Relaxed structures: TaWMo2Se8

A uniaxial stress strained TaWMo2Se8 along [001]. Positive strain is tensile. Indices refer to the conventional cell of the ordered crystal (Cm). The atoms and the rest of the lattice relaxed, so that the only stress is the imposed one.

TaWMo2Se8 (Cm), +0.75% uniaxial strain along [001], relaxed in PBE+D3(BJ) (VASP):
{"group": "Cm", "cell": {"a": 25.882, "b": 3.313, "c": 5.796, "beta": 102.94}, "sites": [["Mo", "2a", 0.125, 0.5, 0.9571], ["Mo", "2a", 0.375, 0, 0.0413], ["Se", "2a", 0.0591, 0, 0.7252], ["Se", "2a", 0.0592, 0.5, 0.2248], ["Se", "2a", 0.1908, 0.5, 0.3565], ["Se", "2a", 0.1909, 0, 0.8567], ["Se", "2a", 0.3078, 0, 0.6454], ["Se", "2a", 0.3087, 0.5, 0.1392], ["Se", "2a", 0.4413, 0.5, 0.2719], ["Se", "2a", 0.4422, 0, 0.7796], ["Ta", "2a", 0.375, 0.5, 0.5429], ["W", "2a", 0.125, 0, 0.4593]]}

TaWMo2Se8 (Cm), +1.5% uniaxial strain along [001], relaxed in PBE+D3(BJ) (VASP):
{"group": "Cm", "cell": {"a": 25.864, "b": 3.308, "c": 5.84, "beta": 103.04}, "sites": [["Mo", "2a", 0.125, 0.5, 0.957], ["Mo", "2a", 0.375, 0, 0.0413], ["Se", "2a", 0.0592, 0, 0.7245], ["Se", "2a", 0.0593, 0.5, 0.2243], ["Se", "2a", 0.1907, 0.5, 0.3558], ["Se", "2a", 0.1908, 0, 0.8559], ["Se", "2a", 0.3078, 0, 0.6462], ["Se", "2a", 0.3088, 0.5, 0.14], ["Se", "2a", 0.4412, 0.5, 0.2725], ["Se", "2a", 0.4421, 0, 0.7803], ["Ta", "2a", 0.375, 0.5, 0.5431], ["W", "2a", 0.125, 0, 0.4592]]}

TaWMo2Se8 (Cm), +2.25% uniaxial strain along [001], relaxed in PBE+D3(BJ) (VASP):
{"group": "Cm", "cell": {"a": 25.848, "b": 3.303, "c": 5.883, "beta": 103.15}, "sites": [["Mo", "2a", 0.125, 0.5, 0.9564], ["Mo", "2a", 0.375, 0, 0.0418], ["Se", "2a", 0.0593, 0, 0.7234], ["Se", "2a", 0.0594, 0.5, 0.2233], ["Se", "2a", 0.1907, 0.5, 0.3547], ["Se", "2a", 0.1907, 0, 0.8547], ["Se", "2a", 0.3079, 0, 0.6474], ["Se", "2a", 0.3089, 0.5, 0.1412], ["Se", "2a", 0.4411, 0.5, 0.2735], ["Se", "2a", 0.4421, 0, 0.7814], ["Ta", "2a", 0.375, 0.5, 0.5435], ["W", "2a", 0.125, 0, 0.4587]]}

TaWMo2Se8 (Cm), +2.25% uniaxial strain along [001], other dimensions held, relaxed in PBE+D3(BJ) (VASP):
{"group": "Cm", "cell": {"a": 25.932, "b": 3.318, "c": 5.883, "beta": 103.11}, "sites": [["Mo", "2a", 0.125, 0.5, 0.9564], ["Mo", "2a", 0.375, 0, 0.0417], ["Se", "2a", 0.0595, 0, 0.724], ["Se", "2a", 0.0596, 0.5, 0.224], ["Se", "2a", 0.1904, 0.5, 0.3548], ["Se", "2a", 0.1905, 0, 0.8547], ["Se", "2a", 0.3082, 0, 0.6474], ["Se", "2a", 0.3092, 0.5, 0.1411], ["Se", "2a", 0.4408, 0.5, 0.2729], ["Se", "2a", 0.4418, 0, 0.7807], ["Ta", "2a", 0.375, 0.5, 0.5436], ["W", "2a", 0.125, 0, 0.4588]]}
